Relaxed structures: YbTlSSe

One point defect at a time was put into YbTlSSe: S-on-Se antisite; Tl vacancy; Yb-on-Tl antisite. The perfect cell has 28 atoms. Its lattice was held, and the atoms relaxed.

YbTlSSe (R3m), relaxed in PBEsol:
{"group": "R3m", "cell": {"a": 4.021, "c": 21.723}, "sites": [["S", "3a", 0, 0, 0.7345], ["Se", "3a", 0, 0, 0.2626], ["Tl", "3a", 0, 0, 0.4986], ["Yb", "3a", 0, 0, 0.0043]]}

A neutral S-on-Se antisite in YbTlSSe (R3m), 28-atom cell, relaxed in PBEsol:
{"group": "R3", "cell": {"a": 10.638, "c": 21.723}, "sites": [["S", "3a", 0, 0, 0.1603], ["S", "3a", 0, 0, 0.6942], ["S", "9b", 0.0454, 0.807, 0.3618], ["S", "9b", 0.1412, 0.4274, 0.6934], ["Se", "9b", 0.0487, 0.8102, 0.833], ["Se", "9b", 0.1429, 0.4286, 0.1663], ["Tl", "3a", 0, 0, 0.9303], ["Tl", "9b", 0.0484, 0.8093, 0.5973], ["Tl", "9b", 0.1475, 0.4353, 0.9286], ["Yb", "3a", 0, 0, 0.4244], ["Yb", "9b", 0.0463, 0.8136, 0.0923], ["Yb", "9b", 0.1433, 0.4279, 0.4243]]}

A neutral Tl vacancy in YbTlSSe (R3m), 28-atom cell, relaxed in PBEsol:
{"group": "R3", "cell": {"a": 10.638, "c": 21.723}, "sites": [["S", "3a", 0, 0, 0.9808], ["S", "9b", 0.0487, 0.8101, 0.6459], ["S", "9b", 0.1378, 0.4234, 0.9802], ["Se", "3a", 0, 0, 0.4511], ["Se", "9b", 0.0485, 0.8067, 0.1181], ["Se", "9b", 0.1446, 0.4279, 0.4522], ["Tl", "9b", 0.0554, 0.8089, 0.8825], ["Tl", "9b", 0.1411, 0.4209, 0.2155], ["Yb", "3a", 0, 0, 0.7096], ["Yb", "9b", 0.0463, 0.8098, 0.375], ["Yb", "9b", 0.1437, 0.429, 0.7115]]}

A neutral Yb-on-Tl antisite in YbTlSSe (R3m), 28-atom cell, relaxed in PBEsol:
{"group": "R3", "cell": {"a": 10.638, "c": 21.723}, "sites": [["S", "3a", 0, 0, 0.9821], ["S", "9b", 0.0498, 0.8088, 0.6471], ["S", "9b", 0.1528, 0.4435, 0.9733], ["Se", "3a", 0, 0, 0.4499], ["Se", "9b", 0.0436, 0.8173, 0.1241], ["Se", "9b", 0.1422, 0.4266, 0.4507], ["Tl", "9b", 0.0437, 0.8121, 0.8819], ["Tl", "9b", 0.1453, 0.4344, 0.2152], ["Yb", "3a", 0, 0, 0.2206], ["Yb", "3a", 0, 0, 0.7096], ["Yb", "9b", 0.0433, 0.8046, 0.3776], ["Yb", "9b", 0.1379, 0.4282, 0.7094]]}
